Relaxed structures: Ta2Nb4C3

One point defect at a time was put into Ta2Nb4C3: Nb vacancy (site 1 of 4); Nb vacancy (site 3 of 4); Ta vacancy (site 2 of 2). The perfect cell has 27 atoms. Its lattice was held, and the atoms relaxed.

A neutral Nb vacancy (site 1 of 4) in Ta2Nb4C3 (Cm), 27-atom cell, relaxed in r2SCAN:
26
Lattice="-5.6603 4.6844 0.0086 5.6603 4.6844 -0.0086 1.7736 0 -7.1358" pbc="T T T"
C 1.744 3.111 -7.113
C 7.414 4.684 -7.141
C 1.744 6.258 -7.113
Nb 3.3 4.684 -6.997
Nb 3.299 1.572 -6.947
Nb 3.299 7.797 -6.947
Ta -4.093 4.684 -4.96
Ta 1.56 3.155 -4.939
C 3.07 4.684 -4.852
Ta 1.56 6.214 -4.939
C 3.056 1.572 -4.757
C 3.056 7.797 -4.757
Nb 4.58 3.155 -4.535
Nb -1.059 4.684 -4.543
Nb 4.58 6.214 -4.535
Nb -2.813 3.072 -2.562
Nb -2.813 6.297 -2.562
C -1.228 1.624 -2.36
C -1.329 4.684 -2.368
C -1.228 7.745 -2.36
Nb 0.253 3.162 -2.17
Nb 5.847 4.684 -2.203
Nb 0.253 6.207 -2.17
Ta -1.539 1.551 -0.228
Ta -1.555 4.684 -0.179
Ta -1.539 7.818 -0.228

A neutral Nb vacancy (site 1 of 4) in Ta2Nb4C3 (Cm), 27-atom cell, relaxed in PBEsol:
26
Lattice="-5.6222 4.6569 0.0091 5.6222 4.6569 -0.0091 1.7624 0 -7.0926" pbc="T T T"
C 1.739 3.093 -7.073
C 1.739 6.221 -7.073
Nb 3.275 4.657 -6.951
Nb 3.275 1.559 -6.901
Nb 3.275 7.754 -6.901
Ta 1.549 3.136 -4.908
Ta -4.066 4.657 -4.93
Ta 1.549 6.178 -4.908
C 3.051 4.657 -4.81
C 3.041 1.564 -4.727
C 3.041 7.75 -4.727
Nb 4.552 3.136 -4.509
Nb -1.058 4.657 -4.516
Nb 4.552 6.178 -4.509
Nb -2.791 3.056 -2.548
Nb -2.791 6.258 -2.548
C -1.316 4.657 -2.356
C -1.228 1.605 -2.349
C -1.228 7.709 -2.349
Nb 0.251 3.143 -2.156
Nb 5.811 4.657 -2.192
Nb 0.251 6.171 -2.156
Ta -1.53 1.542 -0.227
Ta -1.544 4.657 -0.179
Ta -1.53 7.771 -0.227
C 5.607 4.657 -0.01

A neutral Nb vacancy (site 3 of 4) in Ta2Nb4C3 (Cm), 27-atom cell, relaxed in r2SCAN:
26
Lattice="-5.6603 4.6844 0.0086 5.6603 4.6844 -0.0086 1.7736 0 -7.1358" pbc="T T T"
C 1.774 3.123 -7.122
Nb 3.344 7.807 -6.965
Nb 3.329 1.576 -6.899
Nb 3.329 4.67 -6.899
Ta -4.138 4.645 -4.967
Ta 1.523 6.285 -4.976
Ta 1.587 3.123 -4.944
C 2.987 1.498 -4.766
C -2.568 3.123 -4.759
C 2.987 4.748 -4.766
Nb -1.07 4.735 -4.568
Nb 4.59 6.196 -4.577
Nb -2.817 3.123 -2.59
Nb 2.86 4.656 -2.61
Nb -2.8 6.275 -2.601
C -1.292 4.695 -2.376
C 4.368 6.235 -2.385
C -1.314 7.807 -2.27
Nb 0.203 3.123 -2.168
Nb 5.872 4.648 -2.22
Nb 0.212 6.282 -2.212
Ta -1.513 1.55 -0.192
Ta -1.513 4.696 -0.192
Ta -1.509 7.807 -0.147
C 0.014 0.012 -0.014
C 0.014 6.234 -0.014

A neutral Nb vacancy (site 3 of 4) in Ta2Nb4C3 (Cm), 27-atom cell, relaxed in PBEsol:
26
Lattice="-5.6222 4.6569 0.0091 5.6222 4.6569 -0.0091 1.7624 0 -7.0926" pbc="T T T"
C 1.766 3.105 -7.078
Nb 3.304 1.566 -6.856
Nb 3.304 4.644 -6.856
Nb 3.317 7.762 -6.92
Ta 1.572 3.105 -4.912
Ta -4.111 4.619 -4.935
Ta 1.511 6.247 -4.944
C 2.98 1.498 -4.736
C -2.55 3.105 -4.729
C 2.98 4.711 -4.736
Nb -1.065 4.704 -4.538
Nb 4.557 6.162 -4.547
Nb -2.794 3.105 -2.572
Nb 2.839 4.629 -2.594
Nb -2.783 6.237 -2.585
C -1.285 4.669 -2.364
C 4.338 6.197 -2.373
C -1.302 7.762 -2.274
Nb 0.201 3.105 -2.152
Nb 5.831 4.621 -2.204
Nb 0.209 6.245 -2.195
Ta -1.504 1.543 -0.193
Ta -1.504 4.666 -0.193
Ta -1.501 7.762 -0.15
C 0.016 0.011 -0.015
C 0.016 6.198 -0.015

A neutral Ta vacancy (site 2 of 2) in Ta2Nb4C3 (Cm), 27-atom cell, relaxed in r2SCAN:
26
Lattice="-5.6603 4.6844 0.0086 5.6603 4.6844 -0.0086 1.7736 0 -7.1358" pbc="T T T"
C 1.831 0.069 -7.123
C 1.734 3.123 -7.128
C 1.831 6.177 -7.123
Nb 3.257 7.807 -6.963
Nb 3.33 1.602 -6.931
Nb 3.33 4.644 -6.931
Ta -4.135 4.674 -4.99
Ta 1.525 6.256 -4.998
Ta 1.515 3.123 -4.938
C 3.047 7.807 -4.771
C 3.039 1.548 -4.744
C 3.039 4.698 -4.744
Nb 4.588 3.123 -4.612
Nb -1.068 4.695 -4.563
Nb 4.592 6.235 -4.571
Nb -2.793 3.123 -2.586
Nb 2.858 4.654 -2.551
C 4.383 3.123 -2.482
Nb -2.802 6.276 -2.543
C -1.297 4.693 -2.359
C 4.363 6.237 -2.368
Nb 0.233 3.123 -2.17
Nb 5.872 4.654 -2.158
Nb 0.211 6.276 -2.149
Ta -1.514 1.525 -0.183
Ta -1.514 4.721 -0.183

A neutral Ta vacancy (site 2 of 2) in Ta2Nb4C3 (Cm), 27-atom cell, relaxed in PBEsol:
26
Lattice="-5.6222 4.6569 0.0091 5.6222 4.6569 -0.0091 1.7624 0 -7.0926" pbc="T T T"
C 1.812 0.058 -7.083
C 1.73 3.105 -7.089
C 1.812 6.151 -7.083
Nb 3.307 1.591 -6.888
Nb 3.307 4.618 -6.888
Nb 3.238 7.762 -6.92
Ta -4.108 4.647 -4.958
Ta 1.514 6.219 -4.967
Ta 1.506 3.105 -4.91
C 3.023 1.539 -4.716
C 3.023 4.671 -4.716
C 3.03 7.762 -4.745
Nb 4.556 3.105 -4.58
Nb -1.064 4.664 -4.53
Nb 4.558 6.202 -4.539
Nb -2.772 3.105 -2.572
C 4.351 3.105 -2.452
Nb 2.841 4.627 -2.539
Nb -2.782 6.239 -2.53
C 4.336 6.198 -2.357
C -1.286 4.668 -2.347
Nb 0.227 3.105 -2.158
Nb 5.835 4.627 -2.146
Nb 0.213 6.239 -2.137
Ta -1.505 1.517 -0.183
Ta -1.505 4.692 -0.183
